Crystal record: Pb4CdTe5 (R-3m)

This crystal was built from Pb4CdSe5 (R-3m) by replacing Se by Te.

The geometry is from PBEsol (our DFT code, 420 eV cutoff) under symmetry constraints. Single-point runs followed with G0W0@PBE (VASP). Values from the machine-learned potential PET-OMAD-S follow a separate relaxation.

Computing times, on virtual CPUs of a shared AMD EPYC server
Method | k-points | One run
PBEsol (our DFT code) | 6×6×6 | 48 s on 1 CPU
r2SCAN (our DFT code) | 6×6×6 | 68 s on 1 CPU
TASK (VASP) | 6×6×6 | not given
B1WC (VASP) | 4×4×4 | not given
HSE06 (VASP) | 4×4×4 | not given
G0W0@PBE (VASP) | 2×2×2 | not given
PET-OMAD-S | n/a | under 1 s on 1 CPU
One run is the wall time to compute the 10-atom cell from scratch, at fixed geometry with those k-points, plus any analysis of its bands, orbitals and charges, which differs between methods.

The G0W0@PBE gap is rough, as its basis and k-mesh aren't fully converged. Spin-orbit coupling is left out of the properties listed below, though the crystal holds Pb and Te.

The crystal is trigonal (R-3m). Its primitive cell in POSCAR format:
Pb4CdTe5
1.0
2.2481 3.8938 0
-2.2481 3.8938 0
0 -2.5959 18.2942
Te Cd Pb
5 1 4
Direct
0.5 0.5 0.5
0.0981 0.0981 0.2942
0.9019 0.9019 0.7058
0.3044 0.3044 0.9131
0.6956 0.6956 0.0869
0 0 0
0.2011 0.2011 0.6032
0.7989 0.7989 0.3968
0.3971 0.3971 0.1913
0.6029 0.6029 0.8087

Cd has 6 Te at 3.04 Å.

Property | Method and value
Band gap (eV) | PBEsol gives 0.42, G0W0@PBE gives 0.61
Formation energy (eV/atom) | PBEsol gives −0.348, PET-OMAD-S gives −0.349
Volume per atom (Å³) | PBEsol gives 32.03, PET-OMAD-S gives 32.04
Bulk modulus (GPa) | PBEsol gives 47, PET-OMAD-S gives 43
Harmonic-mean electron mass (m_e) | PBEsol gives 0.127
Harmonic-mean hole mass (m_e) | PBEsol gives 0.18

In PBEsol the gap is indirect; the valence edge is mainly Te p and Pb s; the conduction edge is mainly Pb p and Cd s. TASK in the program VASP disagrees on the band gap, giving 1.04 eV. The tight-binding model GFN1-xTB disagrees on the bulk modulus, giving 78 GPa.

At 0 K, PBEsol finds no imaginary vibration at the zone centre.